Relaxed structures: BaPb3

Films of BaPb3 with (0001) faces were cut to different thicknesses. Each has the bulk's composition, and bare surfaces. The in-plane lattice was held at the bulk's, and all atoms relaxed.

BaPb3 (R-3m), relaxed in r2SCAN (VASP):
{"group": "R-3m", "cell": {"a": 7.42, "c": 25.801}, "sites": [["Ba", "3a", 0, 0, 0], ["Ba", "6c", 0, 0, 0.2162], ["Pb", "9e", 0, 0.5, 0], ["Pb", "18h", 0.0469, 0.5234, 0.2236]]}

The (0001) surface of BaPb3 (R-3m), 5.7 Å film, relaxed in r2SCAN (VASP):
8
Lattice="7.4225 0 0 -3.7112 6.4281 0 0 0 15.8814" pbc="T T F"
Ba 3.711 2.143 6.279
Pb 0 2.318 6.68
Pb -1.704 5.269 6.68
Pb 1.704 5.269 6.68
Pb -1.704 3.302 9.201
Pb 1.704 3.302 9.201
Pb 0 6.253 9.201
Ba 0 0 9.603

The (0001) surface of BaPb3 (R-3m), 14.2 Å film, relaxed in r2SCAN (VASP):
20
Lattice="7.4225 0 0 -3.7112 6.4281 0 0 0 24.3736" pbc="T T F"
Ba 3.711 2.143 6.577
Pb 0 2.452 6.55
Pb -1.588 5.202 6.55
Pb 1.588 5.202 6.55
Ba 0 0 9.29
Pb -1.641 3.338 9.33
Pb 1.641 3.338 9.33
Pb 0 6.18 9.33
Pb 0 2.143 12.187
Ba 3.711 2.143 12.187
Pb -1.856 5.357 12.187
Pb 1.856 5.357 12.187
Pb 1.641 0.947 15.043
Pb 5.782 0.947 15.043
Pb 3.711 4.533 15.043
Ba 0 4.285 15.084
Pb 0 1.834 17.823
Ba 3.711 2.143 17.797
Pb -2.123 5.511 17.823
Pb 2.123 5.511 17.823

The (0001) surface of BaPb3 (R-3m), 14.2 Å film, relaxed in PBEsol (Quantum ESPRESSO):
20
Lattice="7.2769 0 0 -3.6385 6.302 0 0 0 24.3736" pbc="T T F"
Ba 3.638 2.101 6.599
Pb 0 2.35 6.642
Pb -1.603 5.127 6.642
Pb 1.603 5.127 6.642
Ba 0 0 9.361
Pb -1.65 3.249 9.365
Pb 1.65 3.249 9.365
Pb 0 6.107 9.365
Pb 0 2.101 12.187
Ba 3.638 2.101 12.187
Pb -1.819 5.252 12.187
Pb 1.819 5.252 12.187
Pb 1.65 0.953 15.009
Pb 5.627 0.953 15.009
Ba 0 4.201 15.013
Pb 3.638 4.396 15.009
Pb 0 1.851 17.732
Pb -2.035 5.376 17.732
Pb 2.035 5.376 17.732
Ba 3.638 2.101 17.775

The (0001) surface of BaPb3 (R-3m), 22.6 Å film, relaxed in r2SCAN (VASP):
32
Lattice="7.4225 0 0 -3.7112 6.4281 0 0 0 32.8658" pbc="T T F"
Ba 3.711 2.143 6.371
Pb 0 2.412 6.464
Pb -1.623 5.222 6.464
Pb 1.623 5.222 6.464
Pb -1.644 3.336 9.137
Pb 1.644 3.336 9.137
Pb 0 6.184 9.137
Ba 0 0 9.338
Ba 3.711 2.143 12.018
Pb 0 2.323 12.209
Pb -1.699 5.267 12.209
Pb 1.699 5.267 12.209
Pb 1.588 0.917 14.883
Pb 5.834 0.917 14.883
Pb 3.711 4.594 14.883
Ba 0 4.285 15.281
Ba 3.711 2.143 17.585
Pb 0 1.834 17.982
Pb -2.123 5.511 17.982
Pb 2.123 5.511 17.982
Pb 2.012 1.162 20.657
Pb 5.411 1.162 20.657
Pb 3.711 4.105 20.657
Ba 0 4.285 20.848
Ba 0 0 23.528
Pb 3.711 0.244 23.729
Pb 2.067 3.092 23.729
Pb 5.355 3.092 23.729
Pb 2.089 1.206 26.401
Pb 5.334 1.206 26.401
Pb 3.711 4.016 26.401
Ba 0 4.285 26.495

The (0001) surface of BaPb3 (R-3m), 22.6 Å film, relaxed in PBEsol (Quantum ESPRESSO):
32
Lattice="7.2769 0 0 -3.6385 6.302 0 0 0 32.8658" pbc="T T F"
Ba 3.638 2.101 6.582
Pb 0 2.337 6.65
Pb -1.614 5.133 6.65
Pb 1.614 5.133 6.65
Pb -1.645 3.251 9.332
Pb 1.645 3.251 9.332
Pb 0 6.101 9.332
Ba 0 0 9.418
Ba 3.638 2.101 12.159
Pb 0 2.191 12.253
Pb -1.741 5.207 12.253
Pb 1.741 5.207 12.253
Pb 1.6 0.924 14.972
Pb 5.676 0.924 14.972
Pb 3.638 4.454 14.972
Ba 0 4.201 15.199
Ba 3.638 2.101 17.667
Pb 0 1.848 17.894
Pb -2.038 5.378 17.894
Pb 2.038 5.378 17.894
Pb 1.897 1.096 20.612
Pb 5.379 1.096 20.612
Pb 3.638 4.111 20.612
Ba 0 4.201 20.707
Ba 0 0 23.448
Pb 3.638 0.201 23.533
Pb 1.993 3.051 23.533
Pb 5.284 3.051 23.533
Pb 2.024 1.169 26.216
Pb 5.253 1.169 26.216
Pb 3.638 3.965 26.216
Ba 0 4.201 26.283
